Relaxed structures: TiSn2Se6

A uniaxial stress strained TiSn2Se6 along [010]. Positive strain is tensile. Indices refer to the conventional cell of the ordered crystal (C2/m). On the hexagonal axes of the simpler crystal in which Sn and Ti aren't told apart, [010] is of the type <11-20>. The atoms and the rest of the lattice relaxed, so that the only stress is the imposed one.

TiSn2Se6 (C2/m), relaxed in optB86b-vdW (VASP):
{"group": "C2/m", "cell": {"a": 13.51, "b": 3.756, "c": 9.038, "beta": 103.21}, "sites": [["Se", "4i", 0.0175, 0.5, 0.2923], ["Se", "4i", 0.1352, 0, 0.0161], ["Se", "4i", 0.1854, 0, 0.6424], ["Sn", "4i", 0.1667, 0, 0.3288], ["Ti", "2b", 0, 0.5, 0]]}

TiSn2Se6 (C2/m), relaxed in LDA (CP2K):
{"group": "C2/m", "cell": {"a": 13.094, "b": 3.706, "c": 8.835, "beta": 101.97}, "sites": [["Se", "4i", 0.0155, 0.5, 0.2928], ["Se", "4i", 0.137, 0, 0.0143], ["Se", "4i", 0.1841, 0, 0.6431], ["Sn", "4i", 0.1665, 0, 0.3279], ["Ti", "2b", 0, 0.5, 0]]}

TiSn2Se6 (C2/m), -1.2% uniaxial strain along [010], relaxed in r2SCAN+D3(BJ) (our DFT code):
{"group": "C2/m", "cell": {"a": 13.943, "b": 3.692, "c": 9.077, "beta": 105.59}, "sites": [["Se", "4i", 0.0225, 0.5, 0.2948], ["Se", "4i", 0.1325, 0, 0.0207], ["Se", "4i", 0.1921, 0, 0.6409], ["Sn", "4i", 0.1653, 0, 0.3298], ["Ti", "2b", 0, 0.5, 0]]}

TiSn2Se6 (C2/m), -1.2% uniaxial strain along [010], relaxed in rVV10 (our DFT code):
{"group": "C2/m", "cell": {"a": 13.637, "b": 3.785, "c": 9.146, "beta": 102.17}, "sites": [["Se", "4i", 0.0171, 0.5, 0.2912], ["Se", "4i", 0.1351, 0, 0.015], ["Se", "4i", 0.1842, 0, 0.6427], ["Sn", "4i", 0.1674, 0, 0.3284], ["Ti", "2b", 0, 0.5, 0]]}

TiSn2Se6 (C2/m), -2.4% uniaxial strain along [010], relaxed in r2SCAN+D3(BJ) (our DFT code):
{"group": "C2/m", "cell": {"a": 14.023, "b": 3.647, "c": 9.085, "beta": 105.52}, "sites": [["Se", "4i", 0.0225, 0.5, 0.2947], ["Se", "4i", 0.1325, 0, 0.0206], ["Se", "4i", 0.1921, 0, 0.6411], ["Sn", "4i", 0.1654, 0, 0.3301], ["Ti", "2b", 0, 0.5, 0]]}

TiSn2Se6 (C2/m), -2.4% uniaxial strain along [010], relaxed in rVV10 (our DFT code):
{"group": "C2/m", "cell": {"a": 13.783, "b": 3.739, "c": 9.154, "beta": 102.28}, "sites": [["Se", "4i", 0.0176, 0.5, 0.2909], ["Se", "4i", 0.1349, 0, 0.0147], ["Se", "4i", 0.1844, 0, 0.6424], ["Sn", "4i", 0.168, 0, 0.3283], ["Ti", "2b", 0, 0.5, 0]]}

TiSn2Se6 (C2/m), -3.6% uniaxial strain along [010], relaxed in r2SCAN+D3(BJ) (our DFT code):
{"group": "C2/m", "cell": {"a": 14.107, "b": 3.602, "c": 9.092, "beta": 105.38}, "sites": [["Se", "4i", 0.0225, 0.5, 0.2941], ["Se", "4i", 0.1327, 0, 0.0204], ["Se", "4i", 0.1917, 0, 0.641], ["Sn", "4i", 0.1659, 0, 0.3303], ["Ti", "2b", 0, 0.5, 0]]}

TiSn2Se6 (C2/m), -3.6% uniaxial strain along [010], relaxed in rVV10 (our DFT code):
{"group": "C2/m", "cell": {"a": 13.917, "b": 3.693, "c": 9.161, "beta": 102.39}, "sites": [["Se", "4i", 0.0179, 0.5, 0.2908], ["Se", "4i", 0.1346, 0, 0.0147], ["Se", "4i", 0.1848, 0, 0.6426], ["Sn", "4i", 0.1682, 0, 0.3285], ["Ti", "2b", 0, 0.5, 0]]}

TiSn2Se6 (C2/m), -3.6% uniaxial strain along [010], relaxed in optB86b-vdW (VASP):
{"group": "C2/m", "cell": {"a": 13.957, "b": 3.62, "c": 9.064, "beta": 103.68}, "sites": [["Se", "4i", 0.0187, 0.5, 0.292], ["Se", "4i", 0.1343, 0, 0.0162], ["Se", "4i", 0.1869, 0, 0.6426], ["Sn", "4i", 0.1673, 0, 0.3295], ["Ti", "2b", 0, 0.5, 0]]}

TiSn2Se6 (C2/m), -3.6% uniaxial strain along [010], relaxed in LDA (CP2K):
{"group": "C2/m", "cell": {"a": 13.479, "b": 3.572, "c": 8.873, "beta": 102.37}, "sites": [["Se", "4i", 0.0168, 0.5, 0.292], ["Se", "4i", 0.1365, 0, 0.0147], ["Se", "4i", 0.1849, 0, 0.6427], ["Sn", "4i", 0.1675, 0, 0.3287], ["Ti", "2b", 0, 0.5, 0]]}

TiSn2Se6 (C2/m), -3.6% uniaxial strain along [010], other dimensions held, relaxed in r2SCAN+D3(BJ) (our DFT code):
{"group": "C2/m", "cell": {"a": 13.852, "b": 3.602, "c": 9.068, "beta": 105.6}, "sites": [["Se", "4i", 0.0205, 0.5, 0.2935], ["Se", "4i", 0.1349, 0, 0.0209], ["Se", "4i", 0.1894, 0, 0.6399], ["Sn", "4i", 0.1659, 0, 0.33], ["Ti", "2b", 0, 0.5, 0]]}

TiSn2Se6 (C2/m), -3.6% uniaxial strain along [010], other dimensions held, relaxed in rVV10 (our DFT code):
{"group": "C2/m", "cell": {"a": 13.51, "b": 3.693, "c": 9.136, "beta": 102.07}, "sites": [["Se", "4i", 0.0153, 0.5, 0.2901], ["Se", "4i", 0.1379, 0, 0.015], ["Se", "4i", 0.181, 0, 0.6411], ["Sn", "4i", 0.1685, 0, 0.3276], ["Ti", "2b", 0, 0.5, 0]]}
